Relaxed structures: CuInTe2

In CuInTe2, every In atom was replaced by Al, Sc or Y. Each began in the structure of CuInTe2, and the atoms and the lattice relaxed within its symmetry.

CuInTe2 (R3m), relaxed in HSE06 (our DFT code):
{"group": "R3m", "cell": {"a": 4.417, "c": 21.722}, "sites": [["Cu", "3a", 0, 0, 0.9969], ["In", "3a", 0, 0, 0.5173], ["Te", "3a", 0, 0, 0.1233], ["Te", "3a", 0, 0, 0.6423]]}

CuInTe2 (R3m), relaxed in rev-vdW-DF2 (CP2K):
{"group": "R3m", "cell": {"a": 4.443, "c": 22.048}, "sites": [["Cu", "3a", 0, 0, 0.9982], ["In", "3a", 0, 0, 0.5168], ["Te", "3a", 0, 0, 0.1211], ["Te", "3a", 0, 0, 0.6437]]}

CuAlTe2 (R3m), relaxed in HSE06 (our DFT code):
{"group": "R3m", "cell": {"a": 4.297, "c": 20.864}, "sites": [["Al", "3a", 0, 0, 0.5164], ["Cu", "3a", 0, 0, 0.9978], ["Te", "3a", 0, 0, 0.1283], ["Te", "3a", 0, 0, 0.6372]]}

CuScTe2 (R3m), unstable to distortion according to a learned potential, relaxed in PBEsol (our DFT code):
{"group": "R3m", "cell": {"a": 4.351, "c": 21.163}, "sites": [["Cu", "3a", 0, 0, 0.9947], ["Sc", "3a", 0, 0, 0.5174], ["Te", "3a", 0, 0, 0.1232], ["Te", "3a", 0, 0, 0.6445]]}

CuScTe2 (R3m), unstable to distortion according to a learned potential, relaxed in HSE06 (our DFT code):
{"group": "R3m", "cell": {"a": 4.455, "c": 21.443}, "sites": [["Cu", "3a", 0, 0, 0.0099], ["Sc", "3a", 0, 0, 0.4819], ["Te", "3a", 0, 0, 0.3565], ["Te", "3a", 0, 0, 0.872]]}

CuYTe2 (R3m), unstable to distortion according to a learned potential, relaxed in r2SCAN (our DFT code):
{"group": "R3m", "cell": {"a": 4.45, "c": 23.488}, "sites": [["Cu", "3a", 0, 0, 0.029], ["Te", "3a", 0, 0, 0.3496], ["Te", "3a", 0, 0, 0.8687], ["Y", "3a", 0, 0, 0.473]]}

CuYTe2 (R3m), unstable to distortion according to a learned potential, relaxed in PBEsol (our DFT code):
{"group": "R3m", "cell": {"a": 4.364, "c": 22.468}, "sites": [["Cu", "3a", 0, 0, 0.9718], ["Te", "3a", 0, 0, 0.1261], ["Te", "3a", 0, 0, 0.6551], ["Y", "3a", 0, 0, 0.5269]]}

CuYTe2 (R3m), unstable to distortion according to a learned potential, relaxed in HSE06 (our DFT code):
{"group": "R3m", "cell": {"a": 4.502, "c": 23.847}, "sites": [["Cu", "3a", 0, 0, 0.0286], ["Te", "3a", 0, 0, 0.3524], ["Te", "3a", 0, 0, 0.8659], ["Y", "3a", 0, 0, 0.4733]]}

CuYTe2 (R3m), unstable to distortion according to a learned potential, relaxed in rev-vdW-DF2 (CP2K):
{"group": "R3m", "cell": {"a": 4.427, "c": 23.196}, "sites": [["Cu", "3a", 0, 0, 0.9652], ["Te", "3a", 0, 0, 0.1309], ["Te", "3a", 0, 0, 0.6547], ["Y", "3a", 0, 0, 0.529]]}

CuYTe2 (R3m), held on the lattice of CuInTe2, relaxed in r2SCAN (our DFT code):
{"group": "R3m", "cell": {"a": 4.394, "c": 21.735}, "sites": [["Cu", "3a", 0, 0, 0.0236], ["Te", "3a", 0, 0, 0.3446], ["Te", "3a", 0, 0, 0.8764], ["Y", "3a", 0, 0, 0.4756]]}

CuYTe2 (R3m), held on the lattice of CuInTe2, relaxed in PBEsol (our DFT code):
{"group": "R3m", "cell": {"a": 4.35, "c": 21.55}, "sites": [["Cu", "3a", 0, 0, 0.9743], ["Te", "3a", 0, 0, 0.1223], ["Te", "3a", 0, 0, 0.6576], ["Y", "3a", 0, 0, 0.5256]]}

CuYTe2 (R3m), held on the lattice of CuInTe2, relaxed in HSE06 (our DFT code):
{"group": "R3m", "cell": {"a": 4.417, "c": 21.722}, "sites": [["Cu", "3a", 0, 0, 0.0218], ["Te", "3a", 0, 0, 0.3458], ["Te", "3a", 0, 0, 0.8762], ["Y", "3a", 0, 0, 0.4764]]}
